Crystal record: Li4Ni (I4/mmm)

This crystal was modelled from Au4Cu (I4/mmm) by replacing Cu by Ni, then replacing Au by Li.

Structure relaxed by PBEsol in the program VASP. Also run on that structure: r2SCAN (VASP).

Computing times, on virtual CPUs of a shared Intel Xeon server
Method | k-points | One run
PBEsol (VASP) | 12×12×12 | not given
r2SCAN (VASP) | 12×12×12 | not given
PBEsol+DMFT (w2dynamics) | 14×14×14 | 6.5 min on 8 CPUs
One run is the wall time to compute the 5-atom cell from scratch, at fixed geometry with those k-points, plus any analysis of its bands, orbitals and charges, which differs between methods. DMFT's k-points and times are for primitive cells, which can have fewer atoms, and one run covers its bands and all the iterations of its loop.

The cell's proportions changed by 27% as it relaxed. The properties listed below are for a state with no moment on Ni. The density of states is a broadened average over interpolated bands, and can be 20% or more from the value at the Fermi level itself. A review of the runs doubts the density of states, as the average over energy may be far from the value at the Fermi level itself, and can even change the other way.

The crystal is tetragonal, I4/mmm (No. 139), with a = 2.647 Å, c = 21.603 Å. Its sites are Ni 2a (0, 0, 0); Li 4e (0, 0, 0.1934), 4e (0, 0, 0.4218).

In PBEsol it is unstable against its elements.

Formation energy (eV/atom): PBEsol gives 0.077
Volume per atom (Å³): PBEsol gives 15.13
Density of states within 0.4 eV of E_F (states/eV per atom): PBEsol gives 0.69, r2SCAN gives 0.59

It has no band gap in PBEsol. The machine-learned potential SevenNet-l3i5 has no result, as it relaxes the crystal to another structure. Dynamical mean-field theory (PBEsol+DMFT in w2dynamics; U = 8.5 eV and J = 0.93 eV on Ni d) describes the paramagnet at 600 K. Such results depend on U and J. The paramagnet is a Fermi liquid. It has a mass enhancement of 1.4 and no large unscreened d moment.